Relaxed structures: NbNO

In NbNO, every Nb atom was replaced by V or Ta. Each began in the structure of NbNO, and the atoms and the lattice relaxed within its symmetry.

NbNO (I41md), relaxed in rev-vdW-DF2 (VASP):
{"group": "I4_1md", "cell": {"a": 3.967, "c": 10.323}, "sites": [["N", "4a", 0, 0, 0.1879], ["Nb", "4a", 0, 0, 0.0004], ["O", "4a", 0, 0, 0.7641]]}

NbNO (I41md), relaxed in r2SCAN+rVV10 (our DFT code):
{"group": "I4_1md", "cell": {"a": 3.914, "c": 10.24}, "sites": [["N", "4a", 0, 0, 0.1868], ["Nb", "4a", 0, 0, 0.999], ["O", "4a", 0, 0, 0.7666]]}

NbNO (I41md), relaxed in MS0 (VASP):
{"group": "I4_1md", "cell": {"a": 3.906, "c": 10.362}, "sites": [["N", "4a", 0, 0, 0.1855], ["Nb", "4a", 0, 0, 0.0007], ["O", "4a", 0, 0, 0.7662]]}

NbNO (I41md), relaxed in optB88-vdW (SIESTA):
{"group": "I4_1md", "cell": {"a": 3.949, "c": 10.335}, "sites": [["N", "4a", 0, 0, 0.1877], ["Nb", "4a", 0, 0, 0.0009], ["O", "4a", 0, 0, 0.7638]]}

VNO (I41md), unstable to distortion according to a learned potential, relaxed in PBEsol (our DFT code):
{"group": "I4_1md", "cell": {"a": 3.648, "c": 9.669}, "sites": [["N", "4a", 0, 0, 0.1898], ["O", "4a", 0, 0, 0.7522], ["V", "4a", 0, 0, 0.0104]]}

VNO (I41md), unstable to distortion according to a learned potential, relaxed in rev-vdW-DF2 (VASP):
{"group": "I4_1md", "cell": {"a": 3.677, "c": 9.739}, "sites": [["N", "4a", 0, 0, 0.1902], ["O", "4a", 0, 0, 0.7517], ["V", "4a", 0, 0, 0.0105]]}

VNO (I41md), unstable to distortion according to a learned potential, relaxed in r2SCAN+rVV10 (our DFT code):
{"group": "I4_1md", "cell": {"a": 3.658, "c": 9.62}, "sites": [["N", "4a", 0, 0, 0.1898], ["O", "4a", 0, 0, 0.7526], ["V", "4a", 0, 0, 0.01]]}

VNO (I41md), unstable to distortion according to a learned potential, relaxed in MS0 (VASP):
{"group": "I4_1md", "cell": {"a": 3.669, "c": 9.704}, "sites": [["N", "4a", 0, 0, 0.1891], ["O", "4a", 0, 0, 0.7559], ["V", "4a", 0, 0, 0.0074]]}

VNO (I41md), unstable to distortion according to a learned potential, relaxed in optB88-vdW (SIESTA):
{"group": "I4_1md", "cell": {"a": 3.685, "c": 9.806}, "sites": [["N", "4a", 0, 0, 0.1898], ["O", "4a", 0, 0, 0.7519], ["V", "4a", 0, 0, 0.0107]]}

TaNO (I41md), relaxed in rev-vdW-DF2 (VASP):
{"group": "I4_1md", "cell": {"a": 3.93, "c": 10.269}, "sites": [["N", "4a", 0, 0, 0.1872], ["O", "4a", 0, 0, 0.7677], ["Ta", "4a", 0, 0, 0.9975]]}

TaNO (I41md), relaxed in r2SCAN+rVV10 (our DFT code):
{"group": "I4_1md", "cell": {"a": 3.905, "c": 10.221}, "sites": [["N", "4a", 0, 0, 0.1866], ["O", "4a", 0, 0, 0.7689], ["Ta", "4a", 0, 0, 0.9969]]}

TaNO (I41md), relaxed in MS0 (VASP):
{"group": "I4_1md", "cell": {"a": 3.902, "c": 10.345}, "sites": [["N", "4a", 0, 0, 0.1857], ["O", "4a", 0, 0, 0.768], ["Ta", "4a", 0, 0, 0.9987]]}

VNO (I41md), held on the lattice of NbNO, relaxed in r2SCAN (our DFT code):
{"group": "I4_1md", "cell": {"a": 3.917, "c": 10.295}, "sites": [["N", "4a", 0, 0, 0.1818], ["O", "4a", 0, 0, 0.7577], ["V", "4a", 0, 0, 0.0129]]}

VNO (I41md), held on the lattice of NbNO, relaxed in PBEsol (our DFT code):
{"group": "I4_1md", "cell": {"a": 3.91, "c": 10.214}, "sites": [["N", "4a", 0, 0, 0.1829], ["O", "4a", 0, 0, 0.7576], ["V", "4a", 0, 0, 0.0119]]}

VNO (I41md), held on the lattice of NbNO, relaxed in rev-vdW-DF2 (VASP):
{"group": "I4_1md", "cell": {"a": 3.967, "c": 10.324}, "sites": [["N", "4a", 0, 0, 0.1828], ["O", "4a", 0, 0, 0.7574], ["V", "4a", 0, 0, 0.0122]]}

VNO (I41md), held on the lattice of NbNO, relaxed in r2SCAN+rVV10 (our DFT code):
{"group": "I4_1md", "cell": {"a": 3.914, "c": 10.24}, "sites": [["N", "4a", 0, 0, 0.1824], ["O", "4a", 0, 0, 0.7576], ["V", "4a", 0, 0, 0.0125]]}

VNO (I41md), held on the lattice of NbNO, relaxed in MS0 (VASP):
{"group": "I4_1md", "cell": {"a": 3.906, "c": 10.363}, "sites": [["N", "4a", 0, 0, 0.1831], ["O", "4a", 0, 0, 0.7591], ["V", "4a", 0, 0, 0.0103]]}

VNO (I41md), held on the lattice of NbNO, relaxed in optB88-vdW (SIESTA):
{"group": "I4_1md", "cell": {"a": 3.949, "c": 10.34}, "sites": [["N", "4a", 0, 0, 0.1833], ["O", "4a", 0, 0, 0.7569], ["V", "4a", 0, 0, 0.0122]]}
